Relaxed structures: InGaTeS5

In InGaTeS5, every Ga atom was replaced by Al or Sc. Each began in the structure of InGaTeS5, and the atoms and the lattice relaxed within its symmetry.

InGaTeS5 (P1), relaxed in PBEsol (VASP):
8
Lattice="3.1071 3.0075 -4.7583 -6.5789 0.002 -0.0005 3.0964 3.6769 4.7595" pbc="T T T"
S -4.156 2.375 -0.088
S 3.918 5.964 -0.114
Ga 6.126 6.63 0.003
S -0.522 2.038 0.901
S 0.966 5.404 1.188
Te -2.766 1.374 1.521
S -2.798 3.807 2.602
In -0.36 4.333 2.891

ScInTeS5 (P1), held on the lattice of InGaTeS5, relaxed in PBEsol (VASP):
8
Lattice="3.1071 3.0075 -4.7583 -6.5788 0.002 -0.0005 3.0963 3.6769 4.7595" pbc="T T T"
S -4.442 2.069 -0.087
S 4.032 6.004 -0.118
Sc -6.347 0.133 0.069
S -0.722 2.29 0.73
Te -2.813 1.347 1.472
S 1.117 5.564 1.628
S -2.835 3.782 2.449
In -0.363 4.054 2.759
